CaPt2In (P63/mmc)

The starting structure is a calculated one from the Alexandria database (agm002141530).

The geometry is from r2SCAN (our DFT code, 500 eV cutoff) under symmetry constraints. Values from PBEsol (our DFT code) and the machine-learned potential SevenNet-0 follow a separate relaxation.

Computing times, on virtual CPUs of a shared AMD EPYC server
Method | k-points | One run
r2SCAN (our DFT code) | 9×9×4 | 55 s on 1 CPU
r2SCAN (VASP) | 9×9×4 | not given
PBEsol (our DFT code) | 9×9×4 | 27 s on 1 CPU
r2SCAN-L (VASP) | 9×9×4 | not given
r2SCAN+SOC (our DFT code) | 9×9×4 | 56 s on 2 CPUs
mBEEF (VASP) | 9×9×4 | not given
HSE06 (our DFT code) | 9×9×4 | 52 s on 8 CPUs
SevenNet-0 | n/a | under 1 s on 1 CPU
One run is the wall time to compute the 8-atom cell from scratch, at fixed geometry with those k-points, plus any analysis of its bands, orbitals and charges, which differs between methods.

The density of states is a broadened average over interpolated bands, and can be 20% or more from the value at the Fermi level itself.

The crystal is hexagonal (P63/mmc). Its primitive cell in POSCAR format:
CaPt2In
1.0
4.5656 0 0
-2.2828 3.9539 0
0 0 9.0103
Ca In Pt
2 2 4
Direct
0.3333 0.6667 0.25
0.6667 0.3333 0.75
0 0 0
0 0 0.5
0.3333 0.6667 0.5868
0.6667 0.3333 0.4132
0.6667 0.3333 0.0868
0.3333 0.6667 0.9132

Property | r2SCAN | PBEsol | SevenNet-0
Formation energy (eV/atom) | −0.815 | −0.696 | −0.744
Volume per atom (Å³) | 20.33 | 19.88 | 20.91
Bulk modulus (GPa) | n/a | 108 | 86
Density of states at E_F (states/eV per atom) | 0.38 | 0.41 | n/a
Shear modulus (GPa) | n/a | 39 | 21
Debye temperature from elasticity (K) | n/a | 229 | 170
Highest phonon at Γ (cm⁻¹) | n/a | 225 | 165

It has no band gap in r2SCAN. It has none in HSE06 either.

At 0 K, PBEsol finds no imaginary vibration at the zone centre.